Hexagonal MoReSn2S8 from first principles

The starting structure is that of MoS2 (P6_3/mmc), with 1/2 of the Mo replaced by Sn and 1/4 of the Mo replaced by Re in one ordered arrangement.

Method
We optimised the atoms and lattice with plane-wave r2SCAN+D3(BJ) in our DFT code, keeping the symmetry. For comparison we relaxed it with rVV10 (VASP) and the hybrid HSE06+D3(BJ) (our DFT code).

Computing times, on virtual CPUs of a shared AMD EPYC server
Method | k-points | One run
r2SCAN+D3(BJ) (our DFT code) | 11×11×1 | 40 s on 1 CPU
r2SCAN+D3(BJ) (VASP) | 11×11×1 | not given
rVV10 (VASP) | 11×11×1 | not given
r2SCAN-L (VASP) | 11×11×1 | not given
r2SCAN+rVV10 (our DFT code) | 11×11×1 | 24 s on 1 CPU
HSE06+D3(BJ) (our DFT code) | 10×10×1 | 54 s on 4 CPUs
One run is the wall time to compute the 12-atom cell from scratch, at fixed geometry with those k-points, plus any analysis of its bands, orbitals and charges, which differs between methods.

The formation energy's elemental references include the S8 molecule. HSE06+D3(BJ) (our DFT code): In tests on layered crystals, this functional made a layer's own lattice about 1% too small, and put the layers about 3% too close. HSE06+D3(BJ) tends to make a metal's bands too wide and its moments too large, so a GGA is often nearer to measurement. The density of states is a broadened average over interpolated bands, and can be 20% or more from the value at the Fermi level itself.

Structure
data_MoReSn2S8
_symmetry_space_group_name_H-M 'P-6m2'
_symmetry_Int_Tables_number 187
_cell_length_a 3.397
_cell_length_b 3.397
_cell_length_c 24.168
_cell_angle_alpha 90
_cell_angle_beta 90
_cell_angle_gamma 120
loop_
_atom_site_label
_atom_site_fract_x
_atom_site_fract_y
_atom_site_fract_z
S1 0.6667 0.3333 0.1808
S2 0.3333 0.6667 0.0581
S3 0.6667 0.3333 0.3153
S4 0.3333 0.6667 0.4385
Mo1 0.6667 0.3333 0.5
Sn1 0.3333 0.6667 0.2482
Re1 0.6667 0.3333 0

Properties
Method | Formation energy (eV/atom) | Density of states within 0.4 eV of E_F (states/eV per atom)
r2SCAN+D3(BJ) | −0.434 | 0.22
rVV10 | −0.358 | 0.27
HSE06+D3(BJ) | −0.432 | 0.16

Stability
At 0 K, HSE06+D3(BJ) finds it unstable, with imaginary vibration at the zone centre (down to 38i cm⁻¹).